Magnetic moments of Gd2Ir3Ga9 (Cmcm)

The starting structure is Materials Project mp-1213497.

VASP relaxed the atoms and the lattice in PBE+U, with PBE PAW potentials (Ga_d, Gd, Ir), a 520 eV cutoff, Gaussian smearing of 0.1 eV, U = 6 eV on Gd f and 4×4×3 k-points along the computed cell's own vectors. The spins are collinear and spin–orbit coupling is left out, so no moment has an orbital part. An atom's moment is the part within a sphere round it, so the atoms' moments needn't add up to the cell's. In a test, a search of spin orders like the one below ended with antiparallel spins for three in four known antiferromagnets, and with parallel ones for seven in eight ferromagnets.

Computing times, on virtual CPUs of a shared server
Method | k-points | Work | Runs | Total CPU time
PBE+U (VASP) | 4×4×3 | 1 cell of 28 atoms, relaxed | 5 | 17 h
A total includes any relaxation, mostly from another method's geometry, and further runs for band edges, spin states, other properties or references, whose cells and meshes can differ.

The PBE+U formation energy is against the pure elements, each relaxed by the same method, and has no fitted corrections. In a test on known compounds, such values lay typically 0.05 eV per atom from measured enthalpies, and over 0.18 in one case of ten. It doesn't show whether the crystal is stable against other compounds.

The crystal is orthorhombic (Cmcm). Its 28-atom cell in JSON:
{"lattice_angstrom": [[6.5788, -3.8167, 0.0], [6.5788, 3.8167, 0.0], [0.0, 0.0, 9.5602]], "species": ["Ga", "Ga", "Ga", "Ga", "Ga", "Ga", "Ga", "Ga", "Ga", "Ga", "Ga", "Ga", "Ga", "Ga", "Ga", "Ga", "Ga", "Ga", "Gd", "Gd", "Gd", "Gd", "Ir", "Ir", "Ir", "Ir", "Ir", "Ir"], "fractional": [[0.8709, 0.1291, 0.25], [0.1291, 0.8709, 0.75], [0.6652, 0.0005, 0.0793], [0.3348, 0.9995, 0.9207], [0.3348, 0.9995, 0.5793], [0.9995, 0.3348, 0.4207], [0.6652, 0.0005, 0.4207], [0.0005, 0.6652, 0.5793], [0.0005, 0.6652, 0.9207], [0.9995, 0.3348, 0.0793], [0.6669, 0.3331, 0.5634], [0.3331, 0.6669, 0.4366], [0.3331, 0.6669, 0.0634], [0.6669, 0.3331, 0.9366], [0.4538, 0.3391, 0.25], [0.5462, 0.6609, 0.75], [0.6609, 0.5462, 0.25], [0.3391, 0.4538, 0.75], [0.3303, 0.9977, 0.25], [0.6697, 0.0023, 0.75], [0.0023, 0.6697, 0.25], [0.9977, 0.3303, 0.75], [0.6712, 0.6712, 0.0], [0.3288, 0.3288, 0.0], [0.3288, 0.3288, 0.5], [0.6712, 0.6712, 0.5], [0.0, 0.0, 0.0], [0.0, 0.0, 0.5]]}

Spin moments in μB, in the same order of atoms:
PBE+U: 0.00 0.00 0.00 0.00 0.00 0.00 0.00 0.00 0.00 0.00 0.00 0.00 0.00 0.00 0.00 0.00 0.00 0.00 6.92 6.92 −6.92 −6.92 0.00 0.00 0.00 0.00 0.00 0.00

Net spin moment of the 28-atom cell: PBE+U gives 0.00 μB
Formation energy: PBE+U gives −0.652 eV/atom
Volume: PBE+U gives 17.15 Å³ per atom

In PBE+U the state given has antiparallel spins that cancel, and no gap or one of under 0.1 eV. Its spins started with sizes of 7 μB on Gd. The crystal was first relaxed from a start with parallel spins, and two other patterns of signs were then tried at that geometry. The lower lay 4 meV per atom of Gd below the first state, so it was relaxed in its turn and is the one given. The first had parallel spins, with a net moment of 28.49 μB for this cell. So small a difference leaves the true order open. The relaxation kept the symmetry of the atoms and their starting spins. Any distortions of under 0.02 Å were then averaged out.